LaHf2Cu3In6 (C2/m)

LaHf2Cu3In6 was modelled from ScZnIn2 (P4/mmm) by replacing Sc by Hf, then replacing 33.3% of the Hf by La in an ordered pattern, then replacing Zn by Cu.

How was it computed?
r2SCAN: meta-GGA DFT, gave the structure
HSE06: hybrid DFT, relaxed for itself
PBEsol: plane-wave DFT, relaxed for itself

Computing times, on virtual CPUs of a shared AMD EPYC server
Method | k-points | One run
r2SCAN | 6×6×4 | 2.5 min on 1 CPU
PBEsol | 6×6×4 | 94 s on 1 CPU
HSE06 | 6×6×4 | 1.7 min on 8 CPUs
One run is the wall time to compute the 12-atom cell from scratch, at fixed geometry with those k-points, plus any analysis of its bands, orbitals and charges, which differs between methods.

A machine-learned potential finds that this structure, once disturbed, distorts and gains at least 16 meV per atom. HSE06 tends to make a metal's bands too wide and its moments too large, so a GGA is often nearer to measurement. The density of states is a broadened average over interpolated bands, and can be 20% or more from the value at the Fermi level itself.

Where are the atoms?
The crystal is monoclinic (C2/m). Its primitive cell in POSCAR format:
LaHf2Cu3In6
1.0
4.3684 0.0005 4.3819
0.0005 4.3684 4.3819
-4.3407 -4.3407 4.3535
La Hf Cu In
1 2 3 6
Direct
0 0 0
0.3375 0.3375 0.3172
0.6625 0.6625 0.6828
0.1798 0.1798 0.6413
0.5 0.5 0
0.8202 0.8202 0.3587
0 0.5 0
0.3451 0.8367 0.3474
0.6549 0.1633 0.6526
0.5 0 0
0.8367 0.3451 0.3474
0.1633 0.6549 0.6526

What is known of its stability?
At 0 K, r2SCAN finds a vibration that is very soft or unstable.

What does the calculation predict?
Formation energy (eV/atom): r2SCAN gives −0.156, HSE06 gives −0.184, PBEsol gives −0.130
Volume per atom (Å³): r2SCAN gives 20.77, HSE06 gives 21.04, PBEsol gives 20.20
Bulk modulus (GPa): PBEsol gives 88
Density of states within 0.4 eV of E_F (states/eV per atom): r2SCAN gives 0.44, HSE06 gives 0.36, PBEsol gives 0.48
Shear modulus (GPa): PBEsol gives 45
Debye temperature from elasticity (K): PBEsol gives 265

It has no band gap in r2SCAN. It has none in HSE06 either.